Relaxed structures: Cd2Zn4S3Se3

One point defect at a time was put into Cd2Zn4S3Se3: Zn vacancy (site 4 of 4); Zn-on-Se antisite (site 1 of 3); Zn interstitial. The perfect cell has 48 atoms. Its lattice was held, and the atoms relaxed.

A neutral Zn vacancy (site 4 of 4) in Cd2Zn4S3Se3 (P3m1), 48-atom cell, spin-polarized, relaxed in r2SCAN:
{"group": "P3m1", "cell": {"a": 7.983, "c": 19.979}, "sites": [["Cd", "1c", "2/3", "1/3", 0.176], ["Cd", "1c", "2/3", "1/3", 0.839], ["Cd", "3d", 0.1574, 0.3149, 0.1763], ["Cd", "3d", 0.1676, 0.3352, 0.841], ["S", "1a", 0, 0, 0.6208], ["S", "1c", "2/3", "1/3", 0.3035], ["S", "1c", "2/3", "1/3", 0.9642], ["S", "3d", 0.1662, 0.3325, 0.3034], ["S", "3d", 0.1691, 0.3382, 0.9636], ["S", "3d", 0.5001, 0.0003, 0.6205], ["Se", "1a", 0, 0, 0.1063], ["Se", "1b", "1/3", "2/3", 0.4606], ["Se", "1b", "1/3", "2/3", 0.7768], ["Se", "3d", 0.0039, 0.502, 0.1194], ["Se", "3d", 0.3319, 0.1659, 0.7781], ["Se", "3d", 0.3333, 0.1666, 0.4613], ["Zn", "1a", 0, 0, 0.5036], ["Zn", "1b", "1/3", "2/3", 0.337], ["Zn", "1b", "1/3", "2/3", 0.6544], ["Zn", "3d", 0.0003, 0.5001, 0.5034], ["Zn", "3d", 0.0109, 0.5055, 0.9931], ["Zn", "3d", 0.3334, 0.1667, 0.3383], ["Zn", "3d", 0.3334, 0.1667, 0.6553]]}

A neutral Zn vacancy (site 4 of 4) in Cd2Zn4S3Se3 (P3m1), 48-atom cell, spin-polarized, relaxed in PBEsol:
{"group": "P3m1", "cell": {"a": 7.931, "c": 19.817}, "sites": [["Cd", "1c", "2/3", "1/3", 0.1757], ["Cd", "1c", "2/3", "1/3", 0.8394], ["Cd", "3d", 0.156, 0.3119, 0.1757], ["Cd", "3d", 0.1676, 0.3351, 0.842], ["S", "1a", 0, 0, 0.6212], ["S", "1c", "2/3", "1/3", 0.3031], ["S", "1c", "2/3", "1/3", 0.9647], ["S", "3d", 0.166, 0.332, 0.3027], ["S", "3d", 0.1671, 0.3342, 0.9647], ["S", "3d", 0.5001, 0.0001, 0.621], ["Se", "1a", 0, 0, 0.1033], ["Se", "1b", "1/3", "2/3", 0.46], ["Se", "1b", "1/3", "2/3", 0.7778], ["Se", "3d", 0.0045, 0.5022, 0.1193], ["Se", "3d", 0.3314, 0.1657, 0.7788], ["Se", "3d", 0.3333, 0.1666, 0.4611], ["Zn", "1a", 0, 0, 0.5037], ["Zn", "1b", "1/3", "2/3", 0.3358], ["Zn", "1b", "1/3", "2/3", 0.6549], ["Zn", "3d", 0.0005, 0.5003, 0.5034], ["Zn", "3d", 0.0115, 0.5058, 0.9927], ["Zn", "3d", 0.3334, 0.1667, 0.3376], ["Zn", "3d", 0.3334, 0.1667, 0.6556]]}

A neutral Zn-on-Se antisite (site 1 of 3) in Cd2Zn4S3Se3 (P3m1), 48-atom cell, relaxed in r2SCAN:
{"group": "P3m1", "cell": {"a": 7.983, "c": 19.979}, "sites": [["Cd", "1b", "1/3", "2/3", 0.1774], ["Cd", "1b", "1/3", "2/3", 0.8357], ["Cd", "3d", 0.3329, 0.1664, 0.8356], ["Cd", "3d", 0.3344, 0.1672, 0.1777], ["S", "1b", "1/3", "2/3", 0.304], ["S", "1b", "1/3", "2/3", 0.9625], ["S", "1c", "2/3", "1/3", 0.6211], ["S", "3d", 0.167, 0.3341, 0.6201], ["S", "3d", 0.3331, 0.1665, 0.9622], ["S", "3d", 0.3347, 0.1674, 0.3047], ["Se", "1a", 0, 0, 0.7767], ["Se", "1c", "2/3", "1/3", 0.1187], ["Se", "3d", 0, 0.5, 0.7773], ["Se", "3d", 0.1664, 0.3329, 0.1194], ["Se", "3d", 0.5005, 0.0009, 0.4616], ["Zn", "1a", 0, 0, 0.3316], ["Zn", "1a", 0, 0, 0.4603], ["Zn", "1a", 0, 0, 0.6544], ["Zn", "1c", "2/3", "1/3", 0.5046], ["Zn", "1c", "2/3", "1/3", 0.9961], ["Zn", "3d", 0.0005, 0.5003, 0.6549], ["Zn", "3d", 0.0023, 0.5011, 0.3395], ["Zn", "3d", 0.1666, 0.3333, 0.9967], ["Zn", "3d", 0.1686, 0.3372, 0.5027]]}

A neutral Zn-on-Se antisite (site 1 of 3) in Cd2Zn4S3Se3 (P3m1), 48-atom cell, relaxed in PBEsol:
{"group": "P3m1", "cell": {"a": 7.931, "c": 19.817}, "sites": [["Cd", "1c", "2/3", "1/3", 0.1773], ["Cd", "1c", "2/3", "1/3", 0.8361], ["Cd", "3d", 0.1664, 0.3328, 0.1778], ["Cd", "3d", 0.1668, 0.3336, 0.8359], ["S", "1a", 0, 0, 0.6215], ["S", "1c", "2/3", "1/3", 0.3037], ["S", "1c", "2/3", "1/3", 0.9626], ["S", "3d", 0.166, 0.332, 0.3048], ["S", "3d", 0.1667, 0.3334, 0.9624], ["S", "3d", 0.5003, 0.0006, 0.6203], ["Se", "1a", 0, 0, 0.1192], ["Se", "1b", "1/3", "2/3", 0.7772], ["Se", "3d", 0.0005, 0.5003, 0.1194], ["Se", "3d", 0.3321, 0.1661, 0.4614], ["Se", "3d", 0.3334, 0.1667, 0.7776], ["Zn", "1a", 0, 0, 0.5047], ["Zn", "1a", 0, 0, 0.996], ["Zn", "1b", "1/3", "2/3", 0.3298], ["Zn", "1b", "1/3", "2/3", 0.4597], ["Zn", "1b", "1/3", "2/3", 0.6545], ["Zn", "3d", 0.0001, 0.5001, 0.9962], ["Zn", "3d", 0.3338, 0.1669, 0.6549], ["Zn", "3d", 0.3361, 0.1681, 0.3389], ["Zn", "3d", 0.5023, 0.0046, 0.5028]]}

A neutral Zn interstitial in Cd2Zn4S3Se3 (P3m1), 48-atom cell, spin-polarized, relaxed in r2SCAN:
{"group": "P3m1", "cell": {"a": 7.983, "c": 19.979}, "sites": [["Cd", "1b", "1/3", "2/3", 0.1925], ["Cd", "1b", "1/3", "2/3", 0.8375], ["Cd", "3d", 0.3369, 0.1684, 0.8307], ["Cd", "3d", 0.3417, 0.1709, 0.1781], ["S", "1b", "1/3", "2/3", 0.3158], ["S", "1b", "1/3", "2/3", 0.9634], ["S", "1c", "2/3", "1/3", 0.6222], ["S", "3d", 0.1663, 0.3327, 0.6196], ["S", "3d", 0.3345, 0.1672, 0.3043], ["S", "3d", 0.3398, 0.1699, 0.9569], ["Se", "1a", 0, 0, 0.4605], ["Se", "1a", 0, 0, 0.7753], ["Se", "1c", "2/3", "1/3", 0.1141], ["Se", "3d", 0.0059, 0.503, 0.7749], ["Se", "3d", 0.1733, 0.3467, 0.1216], ["Se", "3d", 0.5013, 0.0026, 0.4633], ["Zn", "1a", 0, 0, 0.0656], ["Zn", "1a", 0, 0, 0.3384], ["Zn", "1a", 0, 0, 0.6538], ["Zn", "1c", "2/3", "1/3", 0.5065], ["Zn", "1c", "2/3", "1/3", 0.989], ["Zn", "3d", 0.0019, 0.501, 0.6533], ["Zn", "3d", 0.1638, 0.3276, 0.9933], ["Zn", "3d", 0.1662, 0.3325, 0.5034], ["Zn", "3d", 0.5026, 0.0053, 0.3417]]}

A neutral Zn interstitial in Cd2Zn4S3Se3 (P3m1), 48-atom cell, spin-polarized, relaxed in PBEsol:
{"group": "P3m1", "cell": {"a": 7.931, "c": 19.817}, "sites": [["Cd", "1b", "1/3", "2/3", 0.1942], ["Cd", "1b", "1/3", "2/3", 0.8374], ["Cd", "3d", 0.3367, 0.1683, 0.8313], ["Cd", "3d", 0.3398, 0.1699, 0.1773], ["S", "1b", "1/3", "2/3", 0.3171], ["S", "1b", "1/3", "2/3", 0.9632], ["S", "1c", "2/3", "1/3", 0.6229], ["S", "3d", 0.1663, 0.3327, 0.6198], ["S", "3d", 0.3342, 0.1671, 0.3035], ["S", "3d", 0.3385, 0.1693, 0.9575], ["Se", "1a", 0, 0, 0.4601], ["Se", "1a", 0, 0, 0.7757], ["Se", "1c", "2/3", "1/3", 0.1142], ["Se", "3d", 0.0056, 0.5028, 0.7753], ["Se", "3d", 0.1747, 0.3494, 0.1213], ["Se", "3d", 0.5015, 0.003, 0.4631], ["Zn", "1a", 0, 0, 0.0658], ["Zn", "1a", 0, 0, 0.3375], ["Zn", "1a", 0, 0, 0.6538], ["Zn", "1c", "2/3", "1/3", 0.5068], ["Zn", "1c", "2/3", "1/3", 0.9892], ["Zn", "3d", 0.002, 0.501, 0.6533], ["Zn", "3d", 0.1645, 0.329, 0.9933], ["Zn", "3d", 0.1663, 0.3325, 0.5032], ["Zn", "3d", 0.5032, 0.0065, 0.3409]]}
